Relaxed structures: Sb4Se3S3

Sheets with different numbers of (001) layers were taken from layered Sb4Se3S3, stacked as in the bulk. Indices refer to the conventional cell of the ordered crystal (P2/m). On the hexagonal axes of the simpler crystal in which Se and S aren't told apart, (001) is of the type {0001}. Each sheet stands free in vacuum, and its atoms and in-plane lattice relaxed.

Sb4Se3S3 (P2/m), relaxed in optB88-vdW (SIESTA):
{"group": "P2/m", "cell": {"a": 7.032, "b": 4.061, "c": 9.68, "beta": 103.72}, "sites": [["S", "1e", 0.5, 0.5, 0], ["S", "2m", 0.2178, 0, 0.6444], ["Sb", "2m", 0.4051, 0, 0.1973], ["Sb", "2n", 0.1081, 0.5, 0.7991], ["Se", "1a", 0, 0, 0], ["Se", "2n", 0.287, 0.5, 0.3662]]}

A sheet of Sb4Se3S3 (P2/m), 1 layer, relaxed in PBE+D3(BJ) (VASP):
10
Lattice="6.8202 0 0 0 3.9381 0 0 0 19.7704" pbc="T T F"
Se 5.668 1.969 6.477
S 2.285 0 6.596
Sb 1.178 1.969 8.023
Sb 4.498 0 8.065
Se 0 0 9.885
S 3.41 1.969 9.885
Sb 2.323 0 11.705
Sb 5.642 1.969 11.748
S 4.535 0 13.174
Se 1.153 1.969 13.293

A sheet of Sb4Se3S3 (P2/m), 1 layer, relaxed in r2SCAN+rVV10 (VASP):
10
Lattice="6.8393 0 0 0 3.9503 0 0 0 19.7704" pbc="T T F"
Se 5.683 1.975 6.483
S 2.291 0 6.608
Sb 1.179 1.975 8.018
Sb 4.512 0 8.051
Se 0 0 9.885
S 3.42 1.975 9.885
Sb 2.328 0 11.72
Sb 5.66 1.975 11.752
S 4.548 0 13.163
Se 1.156 1.975 13.288

A sheet of Sb4Se3S3 (P2/m), 1 layer, relaxed in optB88-vdW (SIESTA):
10
Lattice="6.9852 0 0 0 4.0329 0 0 0 19.7704" pbc="T T F"
Se 5.806 2.016 6.414
S 2.342 0 6.528
Sb 4.608 0 8.021
Sb 1.208 2.016 7.98
Se 0 0 9.885
S 3.493 2.016 9.885
Sb 2.377 0 11.749
Sb 5.777 2.016 11.791
S 4.643 0 13.242
Se 1.179 2.016 13.356

A sheet of Sb4Se3S3 (P2/m), 2 layers, relaxed in PBE+D3(BJ) (VASP):
20
Lattice="6.8302 0 0 0 3.9446 0 0 0 28.9911" pbc="T T F"
Se 5.675 1.972 6.463
S 2.29 0 6.583
Sb 4.504 0 8.044
Sb 1.183 1.972 8.004
Se 0.003 0 9.865
S 3.411 1.972 9.859
Sb 2.325 0 11.677
Sb 5.649 1.972 11.712
S 4.551 0 13.146
Se 1.145 1.972 13.262
Se 3.452 1.972 15.729
S 0.045 0 15.845
Sb 2.272 0 17.314
Sb 5.778 1.972 17.279
Se 4.593 0 19.126
S 1.186 1.972 19.132
Sb 0.093 0 20.947
Sb 3.414 1.972 20.987
S 2.306 0 22.408
Se 5.752 1.972 22.528

A sheet of Sb4Se3S3 (P2/m), 2 layers, relaxed in r2SCAN+rVV10 (VASP):
20
Lattice="6.9938 0 0 0 3.9309 0 0 0 28.9911" pbc="T T F"
Se 5.817 1.965 6.233
S 2.508 0 6.495
Sb 4.723 0 7.718
Sb 1.389 1.965 7.987
S 3.414 1.965 9.674
Se 0.131 0 9.756
Sb 2.336 0 11.44
Sb 5.834 1.965 11.738
S 4.755 0 13.058
Se 1.148 1.965 13.097
S 6.946 0 15.933
Se 3.558 1.965 15.894
Sb 5.867 1.965 17.253
Sb 2.371 0 17.551
Se 4.576 0 19.236
S 1.293 1.965 19.318
Sb 3.318 1.965 21.005
Sb 6.977 0 21.273
S 2.198 0 22.496
Se 5.883 1.965 22.758

A sheet of Sb4Se3S3 (P2/m), 2 layers, relaxed in optB88-vdW (SIESTA):
20
Lattice="7.0086 0 0 0 4.0469 0 0 0 28.9911" pbc="T T F"
Se 5.825 2.023 6.323
S 2.354 0 6.438
Sb 4.624 0 7.919
Sb 1.216 2.023 7.883
Se 0.006 0 9.786
S 3.5 2.023 9.777
Sb 2.387 0 11.637
Sb 5.794 2.023 11.678
S 4.671 0 13.139
Se 1.174 2.023 13.236
Se 3.543 2.023 15.755
S 0.045 0 15.852
Sb 5.931 2.023 17.313
Sb 2.329 0 17.354
Se 4.711 0 19.206
S 1.216 2.023 19.214
Sb 0.092 0 21.072
Sb 3.501 2.023 21.108
S 2.363 0 22.553
Se 5.9 2.023 22.668
